Relaxed structures: LuYAl2O6

In LuYAl2O6, every Al atom was replaced by Sc or Ti. Each began in the structure of LuYAl2O6, and the atoms and the lattice relaxed within its symmetry.

LuYSc2O6 (P4/mmm), held on the lattice of LuYAl2O6, relaxed in PBE:
{"group": "P4/mmm", "cell": {"a": 3.703, "c": 7.405}, "sites": [["Lu", "1d", 0.5, 0.5, 0.5], ["O", "1a", 0, 0, 0], ["O", "1b", 0, 0, 0.5], ["O", "4i", 0, 0.5, 0.2522], ["Sc", "2g", 0, 0, 0.2505], ["Y", "1c", 0.5, 0.5, 0]]}
